Relaxed structures: BaCu3O4

In BaCu3O4, a fraction x of the Cu atoms was replaced by Cd. Every composition used one cell of 8 atoms with 3 of these sites, and the atoms and the lattice relaxed.

BaCdCu2O4 (Cmmm), relaxed in PBEsol:
{"group": "Cmmm", "cell": {"a": 5.754, "b": 11.419, "c": 3.809}, "sites": [["Ba", "2a", 0, 0, 0], ["Cd", "2c", 0, 0.5, 0.5], ["Cu", "4j", 0, 0.251, 0.5], ["O", "8q", 0.2423, 0.1367, 0.5]]}

BaCdCu2O4 (Cmmm), relaxed in r2SCAN+rVV10:
{"group": "Cmmm", "cell": {"a": 5.762, "b": 11.471, "c": 3.769}, "sites": [["Ba", "2a", 0, 0, 0], ["Cd", "2c", 0, 0.5, 0.5], ["Cu", "4j", 0, 0.2507, 0.5], ["O", "8q", 0.2433, 0.1369, 0.5]]}

BaCdCu2O4 (Cmmm), relaxed in HISS:
{"group": "Cmmm", "cell": {"a": 5.757, "b": 11.44, "c": 3.858}, "sites": [["Ba", "2a", 0, 0, 0], ["Cd", "2c", 0, 0.5, 0.5], ["Cu", "4j", 0, 0.2501, 0.5], ["O", "8q", 0.2436, 0.1361, 0.5]]}

BaCdCu2O4 (Cmmm), relaxed in HSE06:
{"group": "Cmmm", "cell": {"a": 5.78, "b": 11.491, "c": 3.888}, "sites": [["Ba", "2a", 0, 0, 0], ["Cd", "2c", 0, 0.5, 0.5], ["Cu", "4j", 0, 0.2505, 0.5], ["O", "8q", 0.2429, 0.1362, 0.5]]}

BaCd2CuO4 (Amm2), unstable to distortion according to a learned potential, relaxed in PBEsol:
{"group": "Amm2", "cell": {"a": 3.753, "b": 6.035, "c": 11.827}, "sites": [["Ba", "2a", 0, 0, 0.9913], ["Cd", "2b", 0.5, 0, 0.2511], ["Cd", "2b", 0.5, 0, 0.4974], ["Cu", "2b", 0.5, 0, 0.7503], ["O", "4e", 0.5, 0.2241, 0.8718], ["O", "4e", 0.5, 0.2323, 0.6332]]}

BaCd2CuO4 (Amm2), unstable to distortion according to a learned potential, relaxed in HSE06:
{"group": "Amm2", "cell": {"a": 3.84, "b": 6.049, "c": 11.924}, "sites": [["Ba", "2a", 0, 0, 0.9893], ["Cd", "2b", 0.5, 0, 0.2502], ["Cd", "2b", 0.5, 0, 0.499], ["Cu", "2b", 0.5, 0, 0.7506], ["O", "4e", 0.5, 0.2277, 0.8724], ["O", "4e", 0.5, 0.2333, 0.6331]]}

BaCd3O4 (Cmmm), relaxed in r2SCAN:
{"group": "Cmmm", "cell": {"a": 6.22, "b": 12.44, "c": 3.703}, "sites": [["Ba", "2a", 0, 0, 0], ["Cd", "2c", 0, 0.5, 0.5], ["Cd", "4j", 0, 0.2523, 0.5], ["O", "8q", 0.2456, 0.123, 0.5]]}

BaCd3O4 (Cmmm), relaxed in PBEsol:
{"group": "Cmmm", "cell": {"a": 6.187, "b": 12.375, "c": 3.672}, "sites": [["Ba", "2a", 0, 0, 0], ["Cd", "2c", 0, 0.5, 0.5], ["Cd", "4j", 0, 0.2529, 0.5], ["O", "8q", 0.2442, 0.1226, 0.5]]}

BaCd3O4 (Cmmm), relaxed in r2SCAN+rVV10:
{"group": "Cmmm", "cell": {"a": 6.207, "b": 12.413, "c": 3.629}, "sites": [["Ba", "2a", 0, 0, 0], ["Cd", "2c", 0, 0.5, 0.5], ["Cd", "4j", 0, 0.2524, 0.5], ["O", "8q", 0.2457, 0.1231, 0.5]]}

BaCd3O4 (Cmmm), relaxed in HISS:
{"group": "Cmmm", "cell": {"a": 6.18, "b": 12.36, "c": 3.738}, "sites": [["Ba", "2a", 0, 0, 0], ["Cd", "2c", 0, 0.5, 0.5], ["Cd", "4j", 0, 0.2512, 0.5], ["O", "8q", 0.247, 0.1235, 0.5]]}

BaCd3O4 (Cmmm), relaxed in HSE06:
{"group": "Cmmm", "cell": {"a": 6.209, "b": 12.419, "c": 3.765}, "sites": [["Ba", "2a", 0, 0, 0], ["Cd", "2c", 0, 0.5, 0.5], ["Cd", "4j", 0, 0.252, 0.5], ["O", "8q", 0.2459, 0.1231, 0.5]]}
